Relaxed structures: HfCoNi2Si4

A uniaxial stress strained HfCoNi2Si4 along [100]. Positive strain is tensile. Indices refer to the conventional cell of the ordered crystal (Pm). The atoms and the rest of the lattice relaxed, so that the only stress is the imposed one.

HfCoNi2Si4 (Pm), unstable to distortion according to a learned potential, relaxed in PBEsol (VASP):
{"group": "Pm", "cell": {"a": 5.251, "b": 3.658, "c": 5.471, "beta": 102.03}, "sites": [["Co", "1a", 0.0449, 0, 0.1579], ["Hf", "1a", 0.5912, 0, 0.4069], ["Ni", "1b", 0.4131, 0.5, 0.7066], ["Ni", "1b", 0.9306, 0.5, 0.776], ["Si", "1a", 0.1356, 0, 0.6189], ["Si", "1a", 0.6468, 0, 0.9133], ["Si", "1b", 0.3124, 0.5, 0.0958], ["Si", "1b", 0.9255, 0.5, 0.3246]]}

HfCoNi2Si4 (Pm), -2% uniaxial strain along [100], relaxed in PBEsol (VASP):
{"group": "Pm", "cell": {"a": 5.146, "b": 3.672, "c": 5.542, "beta": 102.01}, "sites": [["Co", "1a", 0.0446, 0, 0.159], ["Hf", "1a", 0.5884, 0, 0.4038], ["Ni", "1b", 0.4109, 0.5, 0.7043], ["Ni", "1b", 0.9253, 0.5, 0.7755], ["Si", "1a", 0.1333, 0, 0.6235], ["Si", "1a", 0.6455, 0, 0.9102], ["Si", "1b", 0.3142, 0.5, 0.0905], ["Si", "1b", 0.9377, 0.5, 0.3333]]}

HfCoNi2Si4 (Pm), -1% uniaxial strain along [100], relaxed in PBEsol (VASP):
{"group": "Pm", "cell": {"a": 5.199, "b": 3.666, "c": 5.501, "beta": 102.02}, "sites": [["Co", "1a", 0.045, 0, 0.1586], ["Hf", "1a", 0.59, 0, 0.4057], ["Ni", "1b", 0.4122, 0.5, 0.7054], ["Ni", "1b", 0.9282, 0.5, 0.7758], ["Si", "1a", 0.1345, 0, 0.6209], ["Si", "1a", 0.6461, 0, 0.912], ["Si", "1b", 0.3135, 0.5, 0.0934], ["Si", "1b", 0.9305, 0.5, 0.3282]]}

HfCoNi2Si4 (Pm), +1% uniaxial strain along [100], relaxed in PBEsol (VASP):
{"group": "Pm", "cell": {"a": 5.304, "b": 3.65, "c": 5.44, "beta": 102.06}, "sites": [["Co", "1a", 0.0447, 0, 0.1571], ["Hf", "1a", 0.5923, 0, 0.4077], ["Ni", "1b", 0.4135, 0.5, 0.7074], ["Ni", "1b", 0.9328, 0.5, 0.7761], ["Si", "1a", 0.1366, 0, 0.6177], ["Si", "1a", 0.6476, 0, 0.9142], ["Si", "1b", 0.3111, 0.5, 0.098], ["Si", "1b", 0.9216, 0.5, 0.3218]]}

HfCoNi2Si4 (Pm), +2% uniaxial strain along [100], relaxed in PBEsol (VASP):
{"group": "Pm", "cell": {"a": 5.356, "b": 3.643, "c": 5.412, "beta": 102.11}, "sites": [["Co", "1a", 0.0445, 0, 0.1563], ["Hf", "1a", 0.5932, 0, 0.4081], ["Ni", "1b", 0.4134, 0.5, 0.7078], ["Ni", "1b", 0.9347, 0.5, 0.7762], ["Si", "1a", 0.1374, 0, 0.6171], ["Si", "1a", 0.6483, 0, 0.9147], ["Si", "1b", 0.3096, 0.5, 0.1], ["Si", "1b", 0.9189, 0.5, 0.3199]]}

HfCoNi2Si4 (Pm), +2% uniaxial strain along [100], other dimensions held, relaxed in PBEsol (VASP):
{"group": "Pm", "cell": {"a": 5.356, "b": 3.658, "c": 5.474, "beta": 102.27}, "sites": [["Co", "1a", 0.0436, 0, 0.159], ["Hf", "1a", 0.5918, 0, 0.4066], ["Ni", "1b", 0.4147, 0.5, 0.7103], ["Ni", "1b", 0.9348, 0.5, 0.7751], ["Si", "1a", 0.1379, 0, 0.616], ["Si", "1a", 0.6499, 0, 0.9129], ["Si", "1b", 0.3078, 0.5, 0.0985], ["Si", "1b", 0.9195, 0.5, 0.3217]]}
